Relaxed structures: Fe3Ge

In Fe3Ge, one Ge atom in 8 was replaced by Mo, Ru or Pd. All runs used one cell of 32 atoms, in which the atoms and the lattice relaxed.

Fe3Ge (Pm-3m), spin-polarized, relaxed in BEEF-vdW (VASP):
{"group": "Pm-3m", "cell": {"a": 3.651}, "sites": [["Fe", "3c", 0, 0.5, 0.5], ["Ge", "1a", 0, 0, 0]]}

Mo substituting for Ge in Fe3Ge (Pm-3m), 1 in 8, spin-polarized, relaxed in r2SCAN (our DFT code) (doubtful):
{"group": "Pm-3m", "cell": {"a": 7.338}, "sites": [["Fe", "12i", 0, 0.2538, 0.2538], ["Fe", "12j", 0.2513, 0.2513, 0.5], ["Ge", "1b", 0.5, 0.5, 0.5], ["Ge", "3c", 0, 0.5, 0.5], ["Ge", "3d", 0, 0, 0.5], ["Mo", "1a", 0, 0, 0]]}

Mo substituting for Ge in Fe3Ge (Pm-3m), 1 in 8, spin-polarized, relaxed in PBEsol (our DFT code) (doubtful):
{"group": "Pm-3m", "cell": {"a": 7.17}, "sites": [["Fe", "12i", 0, 0.2519, 0.2519], ["Fe", "12j", 0.2508, 0.2508, 0.5], ["Ge", "1b", 0.5, 0.5, 0.5], ["Ge", "3c", 0, 0.5, 0.5], ["Ge", "3d", 0, 0, 0.5], ["Mo", "1a", 0, 0, 0]]}

Mo substituting for Ge in Fe3Ge (Pm-3m), 1 in 8, spin-polarized, relaxed in BEEF-vdW (VASP) (doubtful):
{"group": "Pm-3m", "cell": {"a": 7.302}, "sites": [["Fe", "12i", 0, 0.2523, 0.2523], ["Fe", "12j", 0.2509, 0.2509, 0.5], ["Ge", "1b", 0.5, 0.5, 0.5], ["Ge", "3c", 0, 0.5, 0.5], ["Ge", "3d", 0, 0, 0.5], ["Mo", "1a", 0, 0, 0]]}

Mo substituting for Ge in Fe3Ge (Pm-3m), 1 in 8, spin-polarized, relaxed in r2SCAN+rVV10 (our DFT code) (doubtful):
{"group": "Pm-3m", "cell": {"a": 7.31}, "sites": [["Fe", "12i", 0, 0.2539, 0.2539], ["Fe", "12j", 0.2513, 0.2513, 0.5], ["Ge", "1b", 0.5, 0.5, 0.5], ["Ge", "3c", 0, 0.5, 0.5], ["Ge", "3d", 0, 0, 0.5], ["Mo", "1a", 0, 0, 0]]}

Ru substituting for Ge in Fe3Ge (Pm-3m), 1 in 8, spin-polarized, relaxed in r2SCAN (our DFT code) (doubtful: the k-mesh, or the interpolation on it, may be too coarse):
{"group": "Pm-3m", "cell": {"a": 7.325}, "sites": [["Fe", "12i", 0, 0.253, 0.253], ["Fe", "12j", 0.2512, 0.2512, 0.5], ["Ge", "1b", 0.5, 0.5, 0.5], ["Ge", "3c", 0, 0.5, 0.5], ["Ge", "3d", 0, 0, 0.5], ["Ru", "1a", 0, 0, 0]]}

Ru substituting for Ge in Fe3Ge (Pm-3m), 1 in 8, spin-polarized, relaxed in PBEsol (our DFT code):
{"group": "Pm-3m", "cell": {"a": 7.166}, "sites": [["Fe", "12i", 0, 0.2505, 0.2505], ["Fe", "12j", 0.2505, 0.2505, 0.5], ["Ge", "1b", 0.5, 0.5, 0.5], ["Ge", "3c", 0, 0.5, 0.5], ["Ge", "3d", 0, 0, 0.5], ["Ru", "1a", 0, 0, 0]]}

Ru substituting for Ge in Fe3Ge (Pm-3m), 1 in 8, spin-polarized, relaxed in BEEF-vdW (VASP):
{"group": "Pm-3m", "cell": {"a": 7.313}, "sites": [["Fe", "12i", 0, 0.2521, 0.2521], ["Fe", "12j", 0.2507, 0.2507, 0.5], ["Ge", "1b", 0.5, 0.5, 0.5], ["Ge", "3c", 0, 0.5, 0.5], ["Ge", "3d", 0, 0, 0.5], ["Ru", "1a", 0, 0, 0]]}

Ru substituting for Ge in Fe3Ge (Pm-3m), 1 in 8, spin-polarized, relaxed in r2SCAN+rVV10 (our DFT code) (doubtful: the k-mesh, or the interpolation on it, may be too coarse):
{"group": "Pm-3m", "cell": {"a": 7.298}, "sites": [["Fe", "12i", 0, 0.253, 0.253], ["Fe", "12j", 0.2513, 0.2513, 0.5], ["Ge", "1b", 0.5, 0.5, 0.5], ["Ge", "3c", 0, 0.5, 0.5], ["Ge", "3d", 0, 0, 0.5], ["Ru", "1a", 0, 0, 0]]}

Ru substituting for Ge in Fe3Ge (Pm-3m), 1 in 8, spin-polarized, relaxed in HSE06 (our DFT code):
{"group": "Pm-3m", "cell": {"a": 7.462}, "sites": [["Fe", "12i", 0, 0.2509, 0.2509], ["Fe", "12j", 0.2517, 0.2517, 0.5], ["Ge", "1b", 0.5, 0.5, 0.5], ["Ge", "3c", 0, 0.5, 0.5], ["Ge", "3d", 0, 0, 0.5], ["Ru", "1a", 0, 0, 0]]}

Pd substituting for Ge in Fe3Ge (Pm-3m), 1 in 8, spin-polarized, relaxed in r2SCAN (our DFT code) (doubtful: the k-mesh, or the interpolation on it, may be too coarse):
{"group": "Pm-3m", "cell": {"a": 7.315}, "sites": [["Fe", "12i", 0, 0.2529, 0.2529], ["Fe", "12j", 0.251, 0.251, 0.5], ["Ge", "1b", 0.5, 0.5, 0.5], ["Ge", "3c", 0, 0.5, 0.5], ["Ge", "3d", 0, 0, 0.5], ["Pd", "1a", 0, 0, 0]]}

Pd substituting for Ge in Fe3Ge (Pm-3m), 1 in 8, spin-polarized, relaxed in PBEsol (our DFT code):
{"group": "Pm-3m", "cell": {"a": 7.194}, "sites": [["Fe", "12i", 0, 0.2526, 0.2526], ["Fe", "12j", 0.2509, 0.2509, 0.5], ["Ge", "1b", 0.5, 0.5, 0.5], ["Ge", "3c", 0, 0.5, 0.5], ["Ge", "3d", 0, 0, 0.5], ["Pd", "1a", 0, 0, 0]]}

Pd substituting for Ge in Fe3Ge (Pm-3m), 1 in 8, spin-polarized, relaxed in BEEF-vdW (VASP):
{"group": "Pm-3m", "cell": {"a": 7.328}, "sites": [["Fe", "12i", 0, 0.2529, 0.2529], ["Fe", "12j", 0.251, 0.251, 0.5], ["Ge", "1b", 0.5, 0.5, 0.5], ["Ge", "3c", 0, 0.5, 0.5], ["Ge", "3d", 0, 0, 0.5], ["Pd", "1a", 0, 0, 0]]}

Pd substituting for Ge in Fe3Ge (Pm-3m), 1 in 8, spin-polarized, relaxed in r2SCAN+rVV10 (our DFT code) (doubtful: the k-mesh, or the interpolation on it, may be too coarse):
{"group": "Pm-3m", "cell": {"a": 7.288}, "sites": [["Fe", "12i", 0, 0.2529, 0.2529], ["Fe", "12j", 0.2511, 0.2511, 0.5], ["Ge", "1b", 0.5, 0.5, 0.5], ["Ge", "3c", 0, 0.5, 0.5], ["Ge", "3d", 0, 0, 0.5], ["Pd", "1a", 0, 0, 0]]}

Pd substituting for Ge in Fe3Ge (Pm-3m), 1 in 8, spin-polarized, relaxed in HSE06 (our DFT code):
{"group": "Pm-3m", "cell": {"a": 7.465}, "sites": [["Fe", "12i", 0, 0.2533, 0.2533], ["Fe", "12j", 0.2517, 0.2517, 0.5], ["Ge", "1b", 0.5, 0.5, 0.5], ["Ge", "3c", 0, 0.5, 0.5], ["Ge", "3d", 0, 0, 0.5], ["Pd", "1a", 0, 0, 0]]}
